Zn2Sc2O5 (P63/mmc)

Zn2Sc2O5 was built from Zn2In2O5 (P63mc) by replacing In by Sc.

How was it computed?
PBE: plane-wave DFT (VASP), gave the structure
SevenNet-0: machine-learned potential, relaxed for itself
r2SCAN: meta-GGA DFT (VASP), at the PBE geometry
revPBE: plane-wave DFT (Quantum ESPRESSO), at the PBE geometry

Computing times, on virtual CPUs of a shared server
Method | k-points | One run
PBE (VASP) | 7×7×1 | not given
revPBE (Quantum ESPRESSO) | 7×7×1 | 7.8 min on 2 CPUs
r2SCAN (VASP) | 7×7×1 | not given
SevenNet-0 | n/a | under 1 s on 1 CPU
One run is the wall time to compute the 18-atom cell from scratch, at fixed geometry with those k-points, plus any analysis of its bands, orbitals and charges, which differs between methods.

What does the calculation predict?
Band gap (eV): PBE gives 2.46, r2SCAN gives 2.96, revPBE gives 2.67
Formation energy (eV/atom): PBE gives −2.521, SevenNet-0 gives −2.555
Volume per atom (Å³): PBE gives 12.63, SevenNet-0 gives 12.65
Bulk modulus (GPa): SevenNet-0 gives 143
Harmonic-mean electron mass (m_e): PBE gives 0.331
Harmonic-mean hole mass (m_e): PBE gives 0.86

In PBE the gap is direct; the valence edge is mainly O p; the conduction edge is mainly Zn s and O s.

What is known of its stability?
At 0 K, SevenNet-0 finds no imaginary vibration in a supercell of 72 atoms.

Where are the atoms?
The crystal is hexagonal, P63/mmc (No. 194), with a = 3.370 Å, c = 23.128 Å. Its sites are O 4f (2/3, 1/3, 0.1569), 4f (1/3, 2/3, 0.0431), 2c (1/3, 2/3, 1/4); Zn 4f (1/3, 2/3, 0.1291); Sc 2a (0, 0, 0), 2d (2/3, 1/3, 1/4). Zn has 4 O at 1.99 to 2.05 Å.